Relaxed structures: Ba2N

In Ba2N, every Ba atom was replaced by Ca, Sr or Mo. Each began in the structure of Ba2N, and the atoms and the lattice relaxed within its symmetry.

Ba2N (R-3m), relaxed in PBE+D3(BJ) (GPAW):
{"group": "R-3m", "cell": {"a": 3.99, "c": 22.311}, "sites": [["Ba", "6c", 0, 0, 0.2659], ["N", "3a", 0, 0, 0]]}

Ba2N (R-3m), relaxed in LDA (VASP):
{"group": "R-3m", "cell": {"a": 3.855, "c": 22.174}, "sites": [["Ba", "6c", 0, 0, 0.2668], ["N", "3a", 0, 0, 0]]}

Ba2N (R-3m), relaxed in r2SCAN+rVV10 (VASP):
{"group": "R-3m", "cell": {"a": 3.981, "c": 22.744}, "sites": [["Ba", "6c", 0, 0, 0.2678], ["N", "3a", 0, 0, 0]]}

Ca2N (R-3m), relaxed in r2SCAN+rVV10 (VASP):
{"group": "R-3m", "cell": {"a": 3.592, "c": 19.202}, "sites": [["Ca", "6c", 0, 0, 0.2683], ["N", "3a", 0, 0, 0]]}

Sr2N (R-3m), relaxed in LDA (VASP):
{"group": "R-3m", "cell": {"a": 3.747, "c": 20.374}, "sites": [["N", "3a", 0, 0, 0], ["Sr", "6c", 0, 0, 0.2668]]}

Sr2N (R-3m), relaxed in r2SCAN+rVV10 (VASP):
{"group": "R-3m", "cell": {"a": 3.827, "c": 20.901}, "sites": [["N", "3a", 0, 0, 0], ["Sr", "6c", 0, 0, 0.2679]]}

Mo2N (R-3m), relaxed in r2SCAN+rVV10 (VASP):
{"group": "R-3m", "cell": {"a": 2.879, "c": 14.972}, "sites": [["Mo", "6c", 0, 0, 0.2428], ["N", "3a", 0, 0, 0]]}

Sr2N (R-3m), held on the lattice of Ba2N, relaxed in PBE+D3(BJ) (GPAW):
{"group": "R-3m", "cell": {"a": 3.99, "c": 22.311}, "sites": [["N", "3a", 0, 0, 0], ["Sr", "6c", 0, 0, 0.2721]]}

Sr2N (R-3m), held on the lattice of Ba2N, relaxed in LDA (VASP):
{"group": "R-3m", "cell": {"a": 3.855, "c": 22.172}, "sites": [["N", "3a", 0, 0, 0], ["Sr", "6c", 0, 0, 0.2723]]}

Sr2N (R-3m), held on the lattice of Ba2N, relaxed in r2SCAN+rVV10 (VASP):
{"group": "R-3m", "cell": {"a": 3.981, "c": 22.746}, "sites": [["N", "3a", 0, 0, 0], ["Sr", "6c", 0, 0, 0.2736]]}
